Relaxed structures: GaAlAs2

Films of GaAlAs2 with (11-20) faces were cut to different thicknesses. Each has the bulk's composition, and bare surfaces. Indices refer to the conventional cell of the ordered crystal (R3m). On the cubic axes of the simpler crystal in which Al and Ga aren't told apart, (11-20) is of the type {110}. The in-plane lattice was held at the bulk's, and all atoms relaxed.

The (11-20) surface of GaAlAs2 (R3m), 6.0 Å film, relaxed in PBEsol:
12
Lattice="6.9368 -0.0028 0 -2.3154 6.5481 0 0 0 17.0077" pbc="T T F"
As 5.798 0.801 6.268
As 1.183 4.078 6.265
Al -0.976 3.147 6.903
Ga 1.329 6.42 6.885
Al 6.704 0.164 8.504
As 2.129 0.934 8.504
Ga 2.09 3.418 8.504
As 4.449 4.224 8.504
Al -0.976 3.147 10.105
Ga 1.329 6.42 10.123
As 5.798 0.801 10.74
As 1.183 4.078 10.743

The (11-20) surface of GaAlAs2 (R3m), 10.0 Å film, relaxed in PBEsol:
20
Lattice="6.9368 -0.0028 0 -2.3154 6.5481 0 0 0 21.0154" pbc="T T F"
As 5.832 0.776 6.264
As 1.221 4.055 6.274
Al -0.892 3.087 6.989
Ga 1.407 6.368 6.969
Al 6.808 0.086 8.42
Ga 2.192 3.351 8.435
As 2.198 0.892 8.511
As 4.509 4.175 8.505
Ga 3.386 0.058 10.508
As 5.718 0.869 10.508
Al 5.674 3.34 10.508
As 1.079 4.137 10.508
As 2.198 0.892 12.505
As 4.509 4.175 12.51
Al 6.808 0.086 12.596
Ga 2.192 3.351 12.58
Al -0.892 3.087 14.026
Ga 1.407 6.368 14.046
As 1.221 4.055 14.742
As 5.832 0.776 14.751

The (11-20) surface of GaAlAs2 (R3m), 14.0 Å film, relaxed in PBEsol:
28
Lattice="6.9368 -0.0028 0 -2.3154 6.5481 0 0 0 25.0232" pbc="T T F"
As 5.851 0.761 6.256
As 1.243 4.041 6.272
Al -0.868 3.069 6.993
Ga 1.43 6.353 6.975
Al 6.839 0.063 8.402
Ga 2.224 3.331 8.426
As 2.225 0.874 8.526
As 4.539 4.154 8.519
Ga 3.414 0.04 10.527
As 5.734 0.855 10.478
Al 5.708 3.316 10.524
As 1.098 4.127 10.488
Al 6.86 0.048 12.512
As 2.243 0.866 12.512
Ga 2.24 3.322 12.512
As 4.551 4.143 12.512
Ga 3.414 0.04 14.496
As 5.734 0.855 14.545
Al 5.708 3.316 14.5
As 1.098 4.127 14.536
As 2.225 0.874 16.497
As 4.539 4.154 16.504
Al 6.839 0.063 16.621
Ga 2.224 3.331 16.597
Al -0.868 3.069 18.03
Ga 1.43 6.353 18.048
As 5.851 0.761 18.767
As 1.243 4.041 18.751

The (11-20) surface of GaAlAs2 (R3m), 18.0 Å film, relaxed in PBEsol:
36
Lattice="6.9368 -0.0028 0 -2.3154 6.5481 0 0 0 29.0309" pbc="T T F"
As 5.864 0.752 6.254
As 1.257 4.031 6.273
Al -0.854 3.059 6.994
Ga 1.443 6.344 6.977
Al 6.854 0.052 8.398
Ga 2.239 3.32 8.425
As 2.239 0.864 8.53
As 4.554 4.144 8.523
Ga 3.426 0.031 10.535
As 5.747 0.846 10.472
Al 5.721 3.307 10.53
As 1.112 4.118 10.486
Al 6.879 0.034 12.496
As 2.259 0.855 12.524
Ga 2.259 3.31 12.503
As 4.569 4.129 12.524
Ga 3.428 0.03 14.515
As 5.738 0.85 14.515
Al 5.728 3.301 14.515
As 1.105 4.126 14.515
Al 6.879 0.034 16.535
As 2.259 0.855 16.507
Ga 2.259 3.31 16.528
As 4.569 4.129 16.507
Ga 3.426 0.031 18.496
Al 5.721 3.307 18.501
As 1.112 4.118 18.545
As 5.747 0.846 18.559
As 2.239 0.864 20.501
As 4.554 4.144 20.508
Al 6.854 0.052 20.633
Ga 2.239 3.32 20.606
Al -0.854 3.059 22.036
Ga 1.443 6.344 22.054
As 5.864 0.752 22.777
As 1.257 4.031 22.758
